CaAuZn2Sn (I4mm)

CaAuZn2Sn was modelled from SrAuZn2Sn (I4mm) by replacing Sr by Ca.

The geometry is from r2SCAN (our DFT code, 500 eV cutoff) under symmetry constraints. Values from PBEsol (our DFT code) follow a separate relaxation.

Computing times, on virtual CPUs of a shared AMD EPYC server
Method | k-points | One run
r2SCAN (our DFT code) | 9×9×9 | 73 s on 1 CPU
PBEsol (our DFT code) | 9×9×9 | 40 s on 1 CPU
MGGAC (VASP) | 9×9×9 | not given
LAK (VASP) | 9×9×9 | not given
HSE06 (our DFT code) | 7×7×7 | 70 s on 4 CPUs
One run is the wall time to compute the 5-atom cell from scratch, at fixed geometry with those k-points, plus any analysis of its bands, orbitals and charges, which differs between methods.

The plasma energy is the unscreened one, from the bands' slopes on the Fermi surface, which was sampled on a fine grid of its own, and not on the k-mesh. It is not the plasmon's energy, which is shifted by transitions between bands. Among metals that have been measured, Drude fits to optical data mostly come within 10% of such values for simple and noble metals. They are up to about 40% lower for transition metals and their compounds, and lower still for strongly correlated ones. The mean over directions is a root mean square. Spin-orbit coupling can matter with Au: in tests on metals with 5d elements, it lowered the plasma energy by 5% typically and 17% at most. The resistivity is only the part that phonons cause in a perfect, ordered crystal, by the Boltzmann equation with harmonic phonons and no thermal expansion. In tests, half of 74 compounds measured 1.1 to 2 times r2SCAN's value, or 1.2 to 2.1 times PBEsol's, in part from their defects. A quarter measured more, carbides often several times as much, and a few about a third less than was computed. Spin-orbit coupling is left out, and can matter with Au: in tests with Ta, W, Re, Ir and Pt, leaving it out put the resistivity 4 to 36% low. The mean over directions is the inverse of the mean conductivity, and is near a polycrystal's value.

data_CaAuZn2Sn
_symmetry_space_group_name_H-M 'I4mm'
_symmetry_Int_Tables_number 107
_cell_length_a 4.281
_cell_length_b 4.281
_cell_length_c 11.688
_cell_angle_alpha 90
_cell_angle_beta 90
_cell_angle_gamma 90
loop_
_atom_site_label
_atom_site_fract_x
_atom_site_fract_y
_atom_site_fract_z
Zn1 0 0.5 0.2392
Ca1 0 0 0.0072
Sn1 0 0 0.3802
Au1 0 0 0.6114

Method | Formation energy (eV/atom) | Volume per atom (Å³) | Resistivity from phonons at 300 K (mean over directions), in μΩ cm | Drude plasma energy (mean over directions), in eV
r2SCAN | −0.447 | 21.42 | 19.9 | 6.10
PBEsol | −0.418 | 20.94 | 18.7 | 6.18

It has no band gap in r2SCAN. It has none in HSE06 either.

At 0 K, r2SCAN finds no imaginary vibration in a supercell of 135 atoms.